Relaxed structures: Ge2BiGaTe5

In Ge2BiGaTe5, every Te atom was replaced by S or Se. Each began in the structure of Ge2BiGaTe5, and the atoms and the lattice relaxed within its symmetry.

Ge2BiGaTe5 (P3m1), unstable to distortion according to a learned potential, relaxed in LDA (GPAW):
{"group": "P3m1", "cell": {"a": 4.118, "c": 16.484}, "sites": [["Bi", "1a", 0, 0, 0.6735], ["Ga", "1a", 0, 0, 0.3218], ["Ge", "1b", "1/3", "2/3", 0.9052], ["Ge", "1c", "2/3", "1/3", 0.1117], ["Te", "1a", 0, 0, 0.007], ["Te", "1b", "1/3", "2/3", 0.2099], ["Te", "1b", "1/3", "2/3", 0.5625], ["Te", "1c", "2/3", "1/3", 0.4038], ["Te", "1c", "2/3", "1/3", 0.8046]]}

Ge2BiGaS5 (P3m1), unstable to distortion according to a learned potential, relaxed in LDA (GPAW):
{"group": "P3m1", "cell": {"a": 3.73, "c": 14.811}, "sites": [["Bi", "1a", 0, 0, 0.6723], ["Ga", "1a", 0, 0, 0.3197], ["Ge", "1b", "1/3", "2/3", 0.9065], ["Ge", "1c", "2/3", "1/3", 0.1123], ["S", "1a", 0, 0, 0.0112], ["S", "1b", "1/3", "2/3", 0.2118], ["S", "1b", "1/3", "2/3", 0.5672], ["S", "1c", "2/3", "1/3", 0.3919], ["S", "1c", "2/3", "1/3", 0.8071]]}

Ge2BiGaSe5 (P3m1), unstable to distortion according to a learned potential, relaxed in rev-vdW-DF2 (Quantum ESPRESSO):
{"group": "P3m1", "cell": {"a": 3.964, "c": 15.893}, "sites": [["Bi", "1a", 0, 0, 0.6752], ["Ga", "1a", 0, 0, 0.3194], ["Ge", "1b", "1/3", "2/3", 0.9054], ["Ge", "1c", "2/3", "1/3", 0.1105], ["Se", "1a", 0, 0, 0.009], ["Se", "1b", "1/3", "2/3", 0.2102], ["Se", "1b", "1/3", "2/3", 0.5704], ["Se", "1c", "2/3", "1/3", 0.3942], ["Se", "1c", "2/3", "1/3", 0.8057]]}

Ge2BiGaSe5 (P3m1), unstable to distortion according to a learned potential, relaxed in LDA (GPAW):
{"group": "P3m1", "cell": {"a": 3.887, "c": 15.37}, "sites": [["Bi", "1a", 0, 0, 0.6713], ["Ga", "1a", 0, 0, 0.3212], ["Ge", "1b", "1/3", "2/3", 0.905], ["Ge", "1c", "2/3", "1/3", 0.1118], ["Se", "1a", 0, 0, 0.0104], ["Se", "1b", "1/3", "2/3", 0.2131], ["Se", "1b", "1/3", "2/3", 0.5634], ["Se", "1c", "2/3", "1/3", 0.3984], ["Se", "1c", "2/3", "1/3", 0.8054]]}
